Relaxed structures: HgZnTe2

The amount of Bi in HgZnTe2 was varied, by putting it in place of one Te atom in cells of 40, 16 and 8 atoms. In each cell the atoms and the lattice relaxed.

Bi substituting for Te in HgZnTe2 (P-4m2), 5% Bi, spin-polarized, relaxed in PBE:
{"group": "C2", "cell": {"a": 20.14, "b": 12.968, "c": 14.252, "beta": 134.74}, "sites": [["Bi", "2b", 0, 0.252, 0.5], ["Hg", "4c", 0.0454, 0.0993, 0.4104], ["Hg", "4c", 0.0494, 0.5989, 0.3996], ["Hg", "4c", 0.1474, 0.1029, 0.2004], ["Hg", "4c", 0.1516, 0.5972, 0.2021], ["Hg", "4c", 0.2456, 0.1003, 0.9941], ["Te", "2a", 0, 0.4642, 0], ["Te", "2a", 0, 0.9645, 0], ["Te", "2b", 0, 0.7351, 0.5], ["Te", "4c", 0.0973, 0.2345, 0.3022], ["Te", "4c", 0.0991, 0.9613, 0.7991], ["Te", "4c", 0.1021, 0.7344, 0.3023], ["Te", "4c", 0.1022, 0.467, 0.804], ["Te", "4c", 0.1967, 0.7349, 0.0965], ["Te", "4c", 0.198, 0.2349, 0.098], ["Te", "4c", 0.1998, 0.9614, 0.5996], ["Te", "4c", 0.2024, 0.4667, 0.6017], ["Zn", "4c", 0.0471, 0.8483, 0.8972], ["Zn", "4c", 0.049, 0.3502, 0.8985], ["Zn", "4c", 0.1516, 0.8475, 0.7021], ["Zn", "4c", 0.1583, 0.3541, 0.7112], ["Zn", "4c", 0.2476, 0.3483, 0.4978]]}

Bi substituting for Te in HgZnTe2 (P-4m2), 12.5% Bi, relaxed in PBE:
16
Lattice="0 8.9243 0 -9.0837 0 0 4.5418 4.4621 6.5516" pbc="T T T"
Zn -8.945 4.462 0.028
Zn -4.681 4.462 0.028
Te -4.575 2.215 1.498
Te 0.033 2.215 1.498
Te -4.575 6.709 1.498
Te 0.033 6.709 1.498
Hg -2.271 2.276 3.206
Hg -2.271 6.648 3.206
Hg 2.271 6.887 3.316
Hg 2.271 10.961 3.316
Te -2.271 4.462 5.049
Te 2.271 4.462 4.985
Te -2.271 8.924 4.984
Bi 2.271 8.924 5.295
Zn 0.042 4.462 6.506
Zn 4.5 4.462 6.506

Bi substituting for Te in HgZnTe2 (P-4m2), 25% Bi, relaxed in PBE:
8
Lattice="-4.596 4.3451 0 -4.596 -4.3451 0 4.596 0 6.7033" pbc="T T T"
Te -4.596 -2.173 1.543
Te -4.596 2.173 1.543
Hg -2.298 -2.31 3.301
Hg -2.298 2.31 3.301
Te -2.298 0 5.138
Bi 2.298 0 5.329
Zn -4.497 0 6.68
Zn -0.099 0 6.68
